Tetragonal MnNiBr4 from first principles

This crystal was modelled from MnNiF4 (P222; itself made from MnF2 by substitution) by replacing F by Br.

How was it computed?
We optimised the atoms and lattice with plane-wave PBEsol in Quantum ESPRESSO, keeping the symmetry.

Computing times, on virtual CPUs of a shared server
Method | k-points | One run
PBEsol (Quantum ESPRESSO) | 5×5×5 | 6.8 min on 8 CPUs
One run is the wall time to compute the 12-atom cell from scratch, at fixed geometry with those k-points, plus any analysis of its bands, orbitals and charges, which differs between methods.

A machine-learned potential finds that this structure, once disturbed, distorts and gains at least 224 meV per atom. The density of states is a broadened average over interpolated bands, and can be 20% or more from the value at the Fermi level itself. PBEsol often misses the gap of magnetic compounds like this one. The formation energy's elemental references include the Br2 molecule and antiferromagnetic fcc Mn. Bulk MnNiBr4 was computed with one antiparallel order, which can lower its symmetry. At its relaxed geometry under PBEsol, the parallel order ends about 95 meV per magnetic atom higher, and no other order was tried.

What does the calculation predict?
Property | PBEsol
Formation energy (eV/atom) | −0.421
Spin moment per atom (μB) | 0.50
Volume per atom (Å³) | 22.88
Density of states within 0.4 eV of E_F (states/eV per atom) | 0.57

It has no band gap in PBEsol, and the states at the Fermi level are mainly Ni d and Br p. Local-orbital vdW-DF2 in the program SIESTA disagrees on the formation energy, giving −0.833 eV/atom.

Where are the atoms?
The crystal is tetragonal (P4/nbm). Its primitive cell in fractional coordinates:
a, b, c = 6.651, 6.208, 6.651 Å; α, β, γ = 90°, 90°, 90°
Br 0.6832 0.2615 0.6832
Br 0.6832 0.7385 0.3168
Br 0.8168 0.7385 0.8168
Br 0.8168 0.2615 0.1832
Br 0.3168 0.7385 0.6832
Br 0.1832 0.7385 0.1832
Br 0.1832 0.2615 0.8168
Br 0.3168 0.2615 0.3168
Mn 0 0.5 0.5
Mn 0.5 0.5 0
Ni 0 0 0
Ni 0.5 0 0.5